Relaxed structures: Ba2Nb5O9

In Ba2Nb5O9, one Nb atom in 10 (5-fold site) was replaced by Sc, Ru or Au. All runs used one cell of 32 atoms, in which the atoms and the lattice relaxed.

Ba2Nb5O9 (P4/mmm), relaxed in HSE12:
{"group": "P4/mmm", "cell": {"a": 4.154, "c": 12.181}, "sites": [["Ba", "2g", 0, 0, 0.1674], ["Nb", "1c", 0.5, 0.5, 0], ["Nb", "2e", 0, 0.5, 0.5], ["Nb", "2h", 0.5, 0.5, 0.3377], ["O", "1b", 0, 0, 0.5], ["O", "2f", 0, 0.5, 0], ["O", "2h", 0.5, 0.5, 0.1597], ["O", "4i", 0, 0.5, 0.3276]]}

Sc substituting for Nb (5-fold site) in Ba2Nb5O9 (P4/mmm), 1 in 10, relaxed in r2SCAN:
{"group": "I4mm", "cell": {"a": 5.906, "c": 24.659}, "sites": [["Ba", "4b", 0, 0.5, 0.0847], ["Ba", "4b", 0, 0.5, 0.4161], ["Nb", "2a", 0, 0, 0.3316], ["Nb", "2a", 0, 0, 0.4999], ["Nb", "2a", 0, 0, 0.6694], ["Nb", "2a", 0, 0, 0.8319], ["Nb", "2a", 0, 0, 0.9985], ["Nb", "8c", 0.2447, 0.2447, 0.7511], ["O", "2a", 0, 0, 0.0783], ["O", "2a", 0, 0, 0.4194], ["O", "2a", 0, 0, 0.58], ["O", "2a", 0, 0, 0.9189], ["O", "4b", 0, 0.5, 0.2501], ["O", "8c", 0.2486, 0.2486, 0.6652], ["O", "8c", 0.2496, 0.2496, 0.9994], ["O", "8c", 0.2498, 0.2498, 0.8369], ["Sc", "2a", 0, 0, 0.1603]]}

Sc substituting for Nb (5-fold site) in Ba2Nb5O9 (P4/mmm), 1 in 10, relaxed in PBEsol:
{"group": "I4mm", "cell": {"a": 5.867, "c": 24.495}, "sites": [["Ba", "4b", 0, 0.5, 0.0846], ["Ba", "4b", 0, 0.5, 0.4161], ["Nb", "2a", 0, 0, 0.3324], ["Nb", "2a", 0, 0, 0.5], ["Nb", "2a", 0, 0, 0.6689], ["Nb", "2a", 0, 0, 0.8325], ["Nb", "2a", 0, 0, 0.9986], ["Nb", "8c", 0.2457, 0.2457, 0.7509], ["O", "2a", 0, 0, 0.0787], ["O", "2a", 0, 0, 0.4189], ["O", "2a", 0, 0, 0.5808], ["O", "2a", 0, 0, 0.9183], ["O", "4b", 0, 0.5, 0.2501], ["O", "8c", 0.2482, 0.2482, 0.665], ["O", "8c", 0.2497, 0.2497, 0.9994], ["O", "8c", 0.2498, 0.2498, 0.837], ["Sc", "2a", 0, 0, 0.1607]]}

Sc substituting for Nb (5-fold site) in Ba2Nb5O9 (P4/mmm), 1 in 10, relaxed in HSE06:
{"group": "I4mm", "cell": {"a": 5.883, "c": 24.57}, "sites": [["Ba", "4b", 0, 0.5, 0.085], ["Ba", "4b", 0, 0.5, 0.4162], ["Nb", "2a", 0, 0, 0.331], ["Nb", "2a", 0, 0, 0.4998], ["Nb", "2a", 0, 0, 0.6698], ["Nb", "2a", 0, 0, 0.8316], ["Nb", "2a", 0, 0, 0.9984], ["Nb", "8c", 0.2441, 0.2441, 0.7512], ["O", "2a", 0, 0, 0.0779], ["O", "2a", 0, 0, 0.4198], ["O", "2a", 0, 0, 0.5793], ["O", "2a", 0, 0, 0.9193], ["O", "4b", 0, 0.5, 0.2503], ["O", "8c", 0.2487, 0.2487, 0.6653], ["O", "8c", 0.2495, 0.2495, 0.9992], ["O", "8c", 0.2495, 0.2495, 0.8366], ["Sc", "2a", 0, 0, 0.1603]]}

Ru substituting for Nb (5-fold site) in Ba2Nb5O9 (P4/mmm), 1 in 10, relaxed in r2SCAN:
{"group": "I4mm", "cell": {"a": 5.894, "c": 24.435}, "sites": [["Ba", "4b", 0, 0.5, 0.0868], ["Ba", "4b", 0, 0.5, 0.4166], ["Nb", "2a", 0, 0, 0.0007], ["Nb", "2a", 0, 0, 0.3313], ["Nb", "2a", 0, 0, 0.5001], ["Nb", "2a", 0, 0, 0.6684], ["Nb", "2a", 0, 0, 0.8313], ["Nb", "8c", 0.247, 0.247, 0.7489], ["O", "2a", 0, 0, 0.0793], ["O", "2a", 0, 0, 0.4196], ["O", "2a", 0, 0, 0.5811], ["O", "2a", 0, 0, 0.9198], ["O", "4b", 0, 0.5, 0.2479], ["O", "8c", 0.2485, 0.2485, 0.6647], ["O", "8c", 0.2491, 0.2491, 0.5], ["O", "8c", 0.2492, 0.2492, 0.3363], ["Ru", "2a", 0, 0, 0.1662]]}

Ru substituting for Nb (5-fold site) in Ba2Nb5O9 (P4/mmm), 1 in 10, relaxed in PBEsol:
{"group": "I4mm", "cell": {"a": 5.851, "c": 24.295}, "sites": [["Ba", "4b", 0, 0.5, 0.0864], ["Ba", "4b", 0, 0.5, 0.4165], ["Nb", "2a", 0, 0, 0.0007], ["Nb", "2a", 0, 0, 0.3322], ["Nb", "2a", 0, 0, 0.5001], ["Nb", "2a", 0, 0, 0.6678], ["Nb", "2a", 0, 0, 0.832], ["Nb", "8c", 0.2479, 0.2479, 0.7489], ["O", "2a", 0, 0, 0.0799], ["O", "2a", 0, 0, 0.4193], ["O", "2a", 0, 0, 0.5815], ["O", "2a", 0, 0, 0.9194], ["O", "4b", 0, 0.5, 0.2479], ["O", "8c", 0.2493, 0.2493, 0.5001], ["O", "8c", 0.2494, 0.2494, 0.3364], ["O", "8c", 0.2498, 0.2498, 0.6646], ["Ru", "2a", 0, 0, 0.1657]]}

Ru substituting for Nb (5-fold site) in Ba2Nb5O9 (P4/mmm), 1 in 10, relaxed in HSE06:
{"group": "I4mm", "cell": {"a": 5.87, "c": 24.325}, "sites": [["Ba", "4b", 0, 0.5, 0.0873], ["Ba", "4b", 0, 0.5, 0.4171], ["Nb", "2a", 0, 0, 0.0007], ["Nb", "2a", 0, 0, 0.3307], ["Nb", "2a", 0, 0, 0.5001], ["Nb", "2a", 0, 0, 0.6687], ["Nb", "2a", 0, 0, 0.8308], ["Nb", "8c", 0.2461, 0.2461, 0.7489], ["O", "2a", 0, 0, 0.0791], ["O", "2a", 0, 0, 0.4197], ["O", "2a", 0, 0, 0.5807], ["O", "2a", 0, 0, 0.92], ["O", "4b", 0, 0.5, 0.248], ["O", "8c", 0.2475, 0.2475, 0.6648], ["O", "8c", 0.249, 0.249, 0.3361], ["O", "8c", 0.2491, 0.2491, 0.4999], ["Ru", "2a", 0, 0, 0.1658]]}

Au substituting for Nb (5-fold site) in Ba2Nb5O9 (P4/mmm), 1 in 10, relaxed in r2SCAN (doubtful: the result may have an error that comes from the set-up or the analysis):
32
Lattice="-4.257 4.2349 0.0029 -4.257 -4.2349 0.0029 -0.0084 4.2349 12.189" pbc="T T T"
Nb -2.255 -2.119 0.004
O -6.247 2.115 1.818
O -2.104 2.115 1.895
Ba -4.31 0.022 2.222
Ba -4.31 4.209 2.222
O -4.417 -2.119 3.962
O -6.408 -0.148 3.967
O -2.151 0.145 3.964
O -4.107 2.115 3.978
Nb -2.132 2.115 4.108
Au -6.397 2.115 4.597
O -4.265 -0.003 6.041
O -4.265 4.234 6.041
Nb -2.137 0.084 6.075
Nb -4.181 2.115 6.079
Nb -0.102 2.115 6.071
Nb -2.137 4.147 6.075
Nb -6.38 2.115 8.059
Nb -2.125 2.115 8.084
O -4.27 2.115 8.199
O -6.393 4.219 8.197
O -2.136 4.247 8.194
O -4.243 6.35 8.193
Ba -4.311 -0.011 10.156
O -6.338 2.115 10.185
O -2.07 2.115 10.197
Ba -4.311 4.242 10.156
O -4.231 2.115 12.149
O -6.447 4.218 12.126
O -2.19 4.248 12.123
O -4.187 6.35 12.105
Nb -2.241 6.35 12.17

Au substituting for Nb (5-fold site) in Ba2Nb5O9 (P4/mmm), 1 in 10, relaxed in PBEsol (doubtful: the result may have an error that comes from the set-up or the analysis):
32
Lattice="-4.2172 4.2061 0.0032 -4.2172 -4.2061 0.0032 -0.0092 4.2061 12.1235" pbc="T T T"
Nb -2.202 -2.105 0.009
O -6.201 2.101 1.833
O -2.096 2.101 1.902
Ba -4.264 0.021 2.206
Ba -4.264 4.181 2.206
O -4.366 -2.105 3.93
O -6.347 -0.142 3.936
O -2.13 0.138 3.933
O -4.078 2.101 3.945
Nb -2.112 2.101 4.079
Au -6.337 2.101 4.544
O -4.225 -0.002 6.005
Nb -2.116 0.069 6.041
Nb -4.156 2.101 6.043
Nb -0.084 2.101 6.038
Nb -2.116 4.133 6.041
O -4.225 4.204 6.005
Nb -6.325 2.101 8.037
Nb -2.109 2.101 8.055
O -4.229 2.101 8.154
O -6.333 4.193 8.154
O -2.116 4.215 8.151
O -4.208 6.307 8.152
Ba -4.264 -0.009 10.11
O -6.292 2.101 10.128
O -2.068 2.101 10.134
Ba -4.264 4.212 10.11
O -4.177 6.307 12.04
O -4.214 2.101 12.084
O -6.38 4.191 12.063
O -2.163 4.218 12.06
Nb -2.195 6.307 12.109

Au substituting for Nb (5-fold site) in Ba2Nb5O9 (P4/mmm), 1 in 10, relaxed in HSE12 (doubtful: the result may have an error that comes from the set-up or the analysis):
32
Lattice="-4.2356 4.2083 0.0039 -4.2356 -4.2083 0.0039 -0.0112 4.2083 12.1428" pbc="T T T"
O -6.199 2.102 1.782
O -2.091 2.102 1.876
Ba -4.294 0.024 2.234
Ba -4.294 4.18 2.234
O -4.404 -2.106 3.959
O -6.378 -0.152 3.962
O -2.142 0.148 3.958
O -4.082 2.102 3.974
Nb -2.123 2.102 4.105
Au -6.367 2.102 4.56
O -4.246 -0.003 6.023
O -4.246 4.207 6.023
Nb -2.129 0.086 6.06
Nb -4.157 2.102 6.068
Nb -0.108 2.102 6.058
Nb -2.129 4.119 6.06
Nb -6.349 2.102 8.021
Nb -2.116 2.102 8.046
O -4.254 2.102 8.168
O -6.363 4.19 8.165
O -2.127 4.223 8.161
O -4.221 6.31 8.162
Ba -4.298 -0.012 10.116
Ba -4.298 4.216 10.116
O -6.3 2.102 10.15
O -2.053 2.102 10.161
O -4.203 2.102 12.099
Nb -2.265 2.102 12.136
O -6.42 4.19 12.072
O -2.185 4.223 12.068
O -4.152 6.31 12.051
Nb -2.24 6.31 12.121

Au substituting for Nb (5-fold site) in Ba2Nb5O9 (P4/mmm), 1 in 10, relaxed in HSE06 (doubtful: the result may have an error that comes from the set-up or the analysis):
32
Lattice="-4.2425 4.2155 0.0041 -4.2425 -4.2155 0.0041 -0.0119 4.2155 12.1646" pbc="T T T"
O -6.21 2.106 1.788
O -2.095 2.106 1.881
Ba -4.302 0.025 2.238
Ba -4.302 4.187 2.238
O -4.41 -2.11 3.967
O -6.388 -0.151 3.971
O -2.146 0.147 3.967
O -4.091 2.106 3.982
Nb -2.127 2.106 4.112
Au -6.377 2.106 4.577
O -4.253 -0.003 6.034
O -4.253 4.214 6.034
Nb -2.132 0.085 6.07
Nb -4.165 2.106 6.077
Nb -0.108 2.106 6.067
Nb -2.132 4.126 6.07
Nb -6.359 2.106 8.038
Nb -2.119 2.106 8.063
O -4.26 2.106 8.18
O -6.373 4.198 8.178
O -2.13 4.229 8.174
O -4.229 6.321 8.175
Ba -4.306 -0.012 10.139
Ba -4.306 4.224 10.139
O -6.311 2.106 10.166
O -2.058 2.106 10.176
O -4.212 2.106 12.12
O -6.431 4.197 12.093
O -2.189 4.23 12.089
O -4.162 6.321 12.07
Nb -2.242 6.321 12.142
Nb -2.267 2.106 12.157
